Relaxed structures: Si2CGe

In Si2CGe, every Si atom was replaced by Sn or Pb. Each began in the structure of Si2CGe, and the atoms and the lattice relaxed within its symmetry.

Sn2CGe (P3m1), unstable to distortion according to a learned potential, relaxed in PBEsol (GPAW):
{"group": "P3m1", "cell": {"a": 3.31, "c": 16.958}, "sites": [["C", "1a", 0, 0, 0.1271], ["C", "1a", 0, 0, 0.373], ["Ge", "1b", "1/3", "2/3", 0.6553], ["Ge", "1c", "2/3", "1/3", 0.3376], ["Sn", "1a", 0, 0, 0.5082], ["Sn", "1a", 0, 0, 0.9983], ["Sn", "1b", "1/3", "2/3", 0.8225], ["Sn", "1c", "2/3", "1/3", 0.178]]}

Pb2CGe (P3m1), unstable to distortion according to a learned potential, relaxed in PBEsol (GPAW):
{"group": "P3m1", "cell": {"a": 3.381, "c": 17.714}, "sites": [["C", "1a", 0, 0, 0.1245], ["C", "1a", 0, 0, 0.3693], ["Ge", "1b", "1/3", "2/3", 0.6554], ["Ge", "1c", "2/3", "1/3", 0.3408], ["Pb", "1a", 0, 0, 0.5117], ["Pb", "1a", 0, 0, 0.996], ["Pb", "1b", "1/3", "2/3", 0.8205], ["Pb", "1c", "2/3", "1/3", 0.1818]]}
